Relaxed structures: Ta3NbW2

In Ta3NbW2, every Nb atom was replaced by Zr or Hf. Each began in the structure of Ta3NbW2, and the atoms and the lattice relaxed within its symmetry.

Ta3NbW2 (P4/mmm), relaxed in optB86b-vdW (VASP):
{"group": "P4/mmm", "cell": {"a": 3.236, "c": 9.826}, "sites": [["Nb", "1d", 0.5, 0.5, 0.5], ["Ta", "1a", 0, 0, 0], ["Ta", "2g", 0, 0, 0.3255], ["W", "2h", 0.5, 0.5, 0.1655]]}

Ta3NbW2 (P4/mmm), relaxed in r2SCAN+SOC (our DFT code):
{"group": "P4/mmm", "cell": {"a": 3.24, "c": 9.839}, "sites": [["Nb", "1d", 0.5, 0.5, 0.5], ["Ta", "1a", 0, 0, 0], ["Ta", "2g", 0, 0, 0.3248], ["W", "2h", 0.5, 0.5, 0.1654]]}

Ta3NbW2 (P4/mmm), relaxed in r2SCAN-L (VASP):
{"group": "P4/mmm", "cell": {"a": 3.252, "c": 9.867}, "sites": [["Nb", "1d", 0.5, 0.5, 0.5], ["Ta", "1a", 0, 0, 0], ["Ta", "2g", 0, 0, 0.3253], ["W", "2h", 0.5, 0.5, 0.1656]]}

Ta3NbW2 (P4/mmm), relaxed in HSE12 (our DFT code):
{"group": "P4/mmm", "cell": {"a": 3.233, "c": 9.857}, "sites": [["Nb", "1d", 0.5, 0.5, 0.5], ["Ta", "1a", 0, 0, 0], ["Ta", "2g", 0, 0, 0.3239], ["W", "2h", 0.5, 0.5, 0.1654]]}

Ta3NbW2 (P4/mmm), relaxed in optB88-vdW (CP2K):
{"group": "P4/mmm", "cell": {"a": 3.247, "c": 9.856}, "sites": [["Nb", "1d", 0.5, 0.5, 0.5], ["Ta", "1a", 0, 0, 0], ["Ta", "2g", 0, 0, 0.3259], ["W", "2h", 0.5, 0.5, 0.1657]]}

Ta3ZrW2 (P4/mmm), relaxed in PBEsol (our DFT code):
{"group": "P4/mmm", "cell": {"a": 3.231, "c": 10.094}, "sites": [["Ta", "1a", 0, 0, 0], ["Ta", "2g", 0, 0, 0.3105], ["W", "2h", 0.5, 0.5, 0.1614], ["Zr", "1d", 0.5, 0.5, 0.5]]}

Ta3ZrW2 (P4/mmm), relaxed in optB86b-vdW (VASP):
{"group": "P4/mmm", "cell": {"a": 3.247, "c": 10.151}, "sites": [["Ta", "1a", 0, 0, 0], ["Ta", "2g", 0, 0, 0.3102], ["W", "2h", 0.5, 0.5, 0.1613], ["Zr", "1d", 0.5, 0.5, 0.5]]}

Ta3ZrW2 (P4/mmm), relaxed in r2SCAN+SOC (our DFT code):
{"group": "P4/mmm", "cell": {"a": 3.257, "c": 10.182}, "sites": [["Ta", "1a", 0, 0, 0], ["Ta", "2g", 0, 0, 0.3078], ["W", "2h", 0.5, 0.5, 0.1604], ["Zr", "1d", 0.5, 0.5, 0.5]]}

Ta3ZrW2 (P4/mmm), relaxed in r2SCAN-L (VASP):
{"group": "P4/mmm", "cell": {"a": 3.267, "c": 10.215}, "sites": [["Ta", "1a", 0, 0, 0], ["Ta", "2g", 0, 0, 0.3087], ["W", "2h", 0.5, 0.5, 0.1607], ["Zr", "1d", 0.5, 0.5, 0.5]]}

Ta3ZrW2 (P4/mmm), relaxed in HSE06 (our DFT code):
{"group": "P4/mmm", "cell": {"a": 3.261, "c": 10.153}, "sites": [["Ta", "1a", 0, 0, 0], ["Ta", "2g", 0, 0, 0.307], ["W", "2h", 0.5, 0.5, 0.1607], ["Zr", "1d", 0.5, 0.5, 0.5]]}

Ta3ZrW2 (P4/mmm), relaxed in HSE12 (our DFT code):
{"group": "P4/mmm", "cell": {"a": 3.263, "c": 10.15}, "sites": [["Ta", "1a", 0, 0, 0], ["Ta", "2g", 0, 0, 0.3063], ["W", "2h", 0.5, 0.5, 0.1606], ["Zr", "1d", 0.5, 0.5, 0.5]]}

Ta3ZrW2 (P4/mmm), relaxed in optB88-vdW (CP2K):
{"group": "P4/mmm", "cell": {"a": 3.261, "c": 10.193}, "sites": [["Ta", "1a", 0, 0, 0], ["Ta", "2g", 0, 0, 0.3097], ["W", "2h", 0.5, 0.5, 0.1613], ["Zr", "1d", 0.5, 0.5, 0.5]]}

Ta3HfW2 (P4/mmm), relaxed in PBEsol (our DFT code):
{"group": "P4/mmm", "cell": {"a": 3.233, "c": 10.026}, "sites": [["Hf", "1d", 0.5, 0.5, 0.5], ["Ta", "1a", 0, 0, 0], ["Ta", "2g", 0, 0, 0.3122], ["W", "2h", 0.5, 0.5, 0.1623]]}

Ta3HfW2 (P4/mmm), relaxed in optB86b-vdW (VASP):
{"group": "P4/mmm", "cell": {"a": 3.249, "c": 10.075}, "sites": [["Hf", "1d", 0.5, 0.5, 0.5], ["Ta", "1a", 0, 0, 0], ["Ta", "2g", 0, 0, 0.3122], ["W", "2h", 0.5, 0.5, 0.1622]]}

Ta3HfW2 (P4/mmm), relaxed in r2SCAN+SOC (our DFT code):
{"group": "P4/mmm", "cell": {"a": 3.259, "c": 10.093}, "sites": [["Hf", "1d", 0.5, 0.5, 0.5], ["Ta", "1a", 0, 0, 0], ["Ta", "2g", 0, 0, 0.3102], ["W", "2h", 0.5, 0.5, 0.1616]]}

Ta3HfW2 (P4/mmm), relaxed in r2SCAN-L (VASP):
{"group": "P4/mmm", "cell": {"a": 3.272, "c": 10.112}, "sites": [["Hf", "1d", 0.5, 0.5, 0.5], ["Ta", "1a", 0, 0, 0], ["Ta", "2g", 0, 0, 0.3111], ["W", "2h", 0.5, 0.5, 0.1619]]}

Ta3HfW2 (P4/mmm), relaxed in HSE06 (our DFT code):
{"group": "P4/mmm", "cell": {"a": 3.268, "c": 10.074}, "sites": [["Hf", "1d", 0.5, 0.5, 0.5], ["Ta", "1a", 0, 0, 0], ["Ta", "2g", 0, 0, 0.3084], ["W", "2h", 0.5, 0.5, 0.1615]]}

Ta3HfW2 (P4/mmm), relaxed in HSE12 (our DFT code):
{"group": "P4/mmm", "cell": {"a": 3.268, "c": 10.08}, "sites": [["Hf", "1d", 0.5, 0.5, 0.5], ["Ta", "1a", 0, 0, 0], ["Ta", "2g", 0, 0, 0.3076], ["W", "2h", 0.5, 0.5, 0.1614]]}

Ta3HfW2 (P4/mmm), relaxed in optB88-vdW (CP2K):
{"group": "P4/mmm", "cell": {"a": 3.264, "c": 10.127}, "sites": [["Hf", "1d", 0.5, 0.5, 0.5], ["Ta", "1a", 0, 0, 0], ["Ta", "2g", 0, 0, 0.311], ["W", "2h", 0.5, 0.5, 0.1619]]}

Ta3ZrW2 (P4/mmm), held on the lattice of Ta3NbW2, relaxed in r2SCAN (our DFT code):
{"group": "P4/mmm", "cell": {"a": 3.24, "c": 9.837}, "sites": [["Ta", "1a", 0, 0, 0], ["Ta", "2g", 0, 0, 0.3122], ["W", "2h", 0.5, 0.5, 0.1625], ["Zr", "1d", 0.5, 0.5, 0.5]]}

Ta3ZrW2 (P4/mmm), held on the lattice of Ta3NbW2, relaxed in PBEsol (our DFT code):
{"group": "P4/mmm", "cell": {"a": 3.219, "c": 9.764}, "sites": [["Ta", "1a", 0, 0, 0], ["Ta", "2g", 0, 0, 0.3146], ["W", "2h", 0.5, 0.5, 0.1631], ["Zr", "1d", 0.5, 0.5, 0.5]]}

Ta3ZrW2 (P4/mmm), held on the lattice of Ta3NbW2, relaxed in optB86b-vdW (VASP):
{"group": "P4/mmm", "cell": {"a": 3.236, "c": 9.825}, "sites": [["Ta", "1a", 0, 0, 0], ["Ta", "2g", 0, 0, 0.3141], ["W", "2h", 0.5, 0.5, 0.1629], ["Zr", "1d", 0.5, 0.5, 0.5]]}

Ta3ZrW2 (P4/mmm), held on the lattice of Ta3NbW2, relaxed in r2SCAN+SOC (our DFT code):
{"group": "P4/mmm", "cell": {"a": 3.24, "c": 9.839}, "sites": [["Ta", "1a", 0, 0, 0], ["Ta", "2g", 0, 0, 0.312], ["W", "2h", 0.5, 0.5, 0.1623], ["Zr", "1d", 0.5, 0.5, 0.5]]}

Ta3ZrW2 (P4/mmm), held on the lattice of Ta3NbW2, relaxed in r2SCAN-L (VASP):
{"group": "P4/mmm", "cell": {"a": 3.252, "c": 9.867}, "sites": [["Ta", "1a", 0, 0, 0], ["Ta", "2g", 0, 0, 0.3128], ["W", "2h", 0.5, 0.5, 0.1625], ["Zr", "1d", 0.5, 0.5, 0.5]]}

Ta3ZrW2 (P4/mmm), held on the lattice of Ta3NbW2, relaxed in HSE06 (our DFT code):
{"group": "P4/mmm", "cell": {"a": 3.235, "c": 9.85}, "sites": [["Ta", "1a", 0, 0, 0], ["Ta", "2g", 0, 0, 0.3106], ["W", "2h", 0.5, 0.5, 0.1625], ["Zr", "1d", 0.5, 0.5, 0.5]]}

Ta3ZrW2 (P4/mmm), held on the lattice of Ta3NbW2, relaxed in HSE12 (our DFT code):
{"group": "P4/mmm", "cell": {"a": 3.233, "c": 9.857}, "sites": [["Ta", "1a", 0, 0, 0], ["Ta", "2g", 0, 0, 0.3099], ["W", "2h", 0.5, 0.5, 0.1622], ["Zr", "1d", 0.5, 0.5, 0.5]]}

Ta3ZrW2 (P4/mmm), held on the lattice of Ta3NbW2, relaxed in optB88-vdW (CP2K):
{"group": "P4/mmm", "cell": {"a": 3.247, "c": 9.856}, "sites": [["Ta", "1a", 0, 0, 0], ["Ta", "2g", 0, 0, 0.3137], ["W", "2h", 0.5, 0.5, 0.163], ["Zr", "1d", 0.5, 0.5, 0.5]]}
